Relaxed structures: ScHfPt6

One point defect at a time was put into ScHfPt6: Hf-on-Sc antisite; Pt vacancy (next to 4 Hf and 8 Pt); Pt vacancy (next to 2 Hf, 8 Pt and 2 Sc). The perfect cell has 32 atoms. Its lattice was held, and the atoms relaxed.

A neutral Hf-on-Sc antisite in ScHfPt6 (P4/mmm), 32-atom cell, relaxed in r2SCAN:
{"group": "I4/mmm", "cell": {"a": 7.988, "c": 15.954}, "sites": [["Hf", "2a", 0, 0, 0], ["Hf", "4d", 0, 0.5, 0.25], ["Hf", "4e", 0, 0, 0.2508], ["Pt", "8f", 0.25, 0.25, 0.25], ["Pt", "8h", 0.2495, 0.2495, 0], ["Pt", "16n", 0, 0.2495, 0.1253], ["Pt", "16n", 0, 0.2503, 0.3746], ["Sc", "2b", 0, 0, 0.5], ["Sc", "4c", 0, 0.5, 0]]}

A neutral Hf-on-Sc antisite in ScHfPt6 (P4/mmm), 32-atom cell, relaxed in PBEsol:
{"group": "I4/mmm", "cell": {"a": 7.941, "c": 15.86}, "sites": [["Hf", "2a", 0, 0, 0], ["Hf", "4d", 0, 0.5, 0.25], ["Hf", "4e", 0, 0, 0.2508], ["Pt", "8f", 0.25, 0.25, 0.25], ["Pt", "8h", 0.2497, 0.2497, 0], ["Pt", "16n", 0, 0.2496, 0.1252], ["Pt", "16n", 0, 0.2502, 0.3748], ["Sc", "2b", 0, 0, 0.5], ["Sc", "4c", 0, 0.5, 0]]}

A neutral Pt vacancy (next to 4 Hf and 8 Pt) in ScHfPt6 (P4/mmm), 32-atom cell, relaxed in r2SCAN:
{"group": "I4/mmm", "cell": {"a": 7.988, "c": 15.954}, "sites": [["Hf", "8h", 0.2443, 0.2443, 0], ["Pt", "2b", 0, 0, 0.5], ["Pt", "4c", 0, 0.5, 0], ["Pt", "4d", 0, 0.5, 0.25], ["Pt", "4e", 0, 0, 0.2493], ["Pt", "16n", 0, 0.2467, 0.1232], ["Pt", "16n", 0, 0.2506, 0.3762], ["Sc", "8f", 0.25, 0.25, 0.25]]}

A neutral Pt vacancy (next to 4 Hf and 8 Pt) in ScHfPt6 (P4/mmm), 32-atom cell, relaxed in PBEsol:
{"group": "I4/mmm", "cell": {"a": 7.941, "c": 15.86}, "sites": [["Hf", "8h", 0.244, 0.244, 0], ["Pt", "2b", 0, 0, 0.5], ["Pt", "4c", 0, 0.5, 0], ["Pt", "4d", 0, 0.5, 0.25], ["Pt", "4e", 0, 0, 0.2496], ["Pt", "16n", 0, 0.247, 0.1238], ["Pt", "16n", 0, 0.2506, 0.3761], ["Sc", "8f", 0.25, 0.25, 0.25]]}

A neutral Pt vacancy (next to 2 Hf, 8 Pt and 2 Sc) in ScHfPt6 (P4/mmm), 32-atom cell, relaxed in r2SCAN:
{"group": "Imm2", "cell": {"a": 7.988, "b": 7.988, "c": 15.954}, "sites": [["Hf", "4d", 0, 0.2497, 0.2496], ["Hf", "4d", 0, 0.2556, 0.7531], ["Pt", "2a", 0, 0, 0.1218], ["Pt", "2a", 0, 0, 0.374], ["Pt", "2a", 0, 0, 0.6305], ["Pt", "2a", 0, 0, 0.875], ["Pt", "2b", 0, 0.5, 0.1245], ["Pt", "2b", 0, 0.5, 0.3744], ["Pt", "2b", 0, 0.5, 0.626], ["Pt", "4c", 0.2478, 0.5, 0.7511], ["Pt", "4c", 0.2479, 0, 0.4991], ["Pt", "4c", 0.249, 0.5, 0.251], ["Pt", "4c", 0.2499, 0.5, 0.4991], ["Pt", "8e", 0.2476, 0.2535, 0.8745], ["Pt", "8e", 0.2497, 0.2498, 0.1254], ["Sc", "4d", 0, 0.2506, 0.5004], ["Sc", "4d", 0, 0.259, 0.9961]]}

A neutral Pt vacancy (next to 2 Hf, 8 Pt and 2 Sc) in ScHfPt6 (P4/mmm), 32-atom cell, relaxed in PBEsol:
{"group": "Imm2", "cell": {"a": 7.941, "b": 7.941, "c": 15.86}, "sites": [["Hf", "4d", 0, 0.2499, 0.2496], ["Hf", "4d", 0, 0.2559, 0.7533], ["Pt", "2a", 0, 0, 0.1218], ["Pt", "2a", 0, 0, 0.3743], ["Pt", "2a", 0, 0, 0.63], ["Pt", "2a", 0, 0, 0.8752], ["Pt", "2b", 0, 0.5, 0.1244], ["Pt", "2b", 0, 0.5, 0.3746], ["Pt", "2b", 0, 0.5, 0.6258], ["Pt", "4c", 0.2477, 0, 0.4993], ["Pt", "4c", 0.2486, 0.5, 0.7509], ["Pt", "4c", 0.2495, 0.5, 0.251], ["Pt", "4c", 0.2498, 0, 0.9991], ["Pt", "8e", 0.2483, 0.2532, 0.8747], ["Pt", "8e", 0.2498, 0.2498, 0.1252], ["Sc", "4d", 0, 0.2506, 0.5004], ["Sc", "4d", 0, 0.2591, 0.9961]]}
